Computed properties of NbIr2Co (Ama2)

NbIr2Co was built from WIr2Co (Ama2) by replacing W by Nb.

The geometry is from r2SCAN (our DFT code, 500 eV cutoff) under symmetry constraints. Values from the hybrid HSEsol+SOC (our DFT code), PBEsol (our DFT code) and the machine-learned potential SevenNet-0 follow a separate relaxation.

Computing times, on virtual CPUs of a shared AMD EPYC server
Method | k-points | One run
r2SCAN (our DFT code) | 9×8×8 | 3.1 min on 1 CPU
PBEsol (our DFT code) | 9×8×8 | 79 s on 1 CPU
r2SCAN (our DFT code, second run) | 9×8×8 | 80 s on 1 CPU
rMS-RPBEl (VASP) | 9×8×8 | not given
HSEsol+SOC (our DFT code) | 7×7×7 | 12 min on 16 CPUs
SevenNet-0 | n/a | under 1 s on 1 CPU
One run is the wall time to compute the 8-atom cell from scratch, at fixed geometry with those k-points, plus any analysis of its bands, orbitals and charges, which differs between methods.

The properties listed below are for a state with no moment on Co. HSEsol+SOC tends to make a metal's bands too wide and its moments too large, so a GGA is often nearer to measurement. HSEsol is HSE06's screened hybrid on PBEsol in place of PBE. The density of states is a broadened average over interpolated bands, and can be 20% or more from the value at the Fermi level itself.

The crystal is orthorhombic (Ama2). Its primitive cell in fractional coordinates:
a, b, c = 4.37, 5.442, 5.442 Å; α, β, γ = 120.41°, 90°, 90°
Co 0.75 0.1688 0.3242
Co 0.25 0.3242 0.1688
Nb 0.75 0.1616 0.8313
Nb 0.25 0.8313 0.1616
Ir 0.75 0.6432 0.3207
Ir 0.25 0.3207 0.6432
Ir 0.75 0.6542 0.8177
Ir 0.25 0.8177 0.6542

Property | r2SCAN | HSEsol+SOC | PBEsol | SevenNet-0
Formation energy (eV/atom) | −0.440 | n/a | −0.472 | −0.422
Volume per atom (Å³) | 13.95 | 13.49 | 13.76 | 14.33
Bulk modulus (GPa) | 308 | n/a | 314 | 268
Density of states at E_F (states/eV per atom) | 0.55 | 0.37 | 0.59 | n/a
Shear modulus (GPa) | 164 | n/a | 169 | 53
Debye temperature from elasticity (K) | 442 | n/a | 447 | 257
Highest phonon at Γ (cm⁻¹) | n/a | n/a | 243 | 182

It has no band gap in r2SCAN, and the states at the Fermi level are mainly Co d and Ir d. It has none in HSEsol+SOC either.

At 0 K, PBEsol finds no imaginary vibration at the zone centre.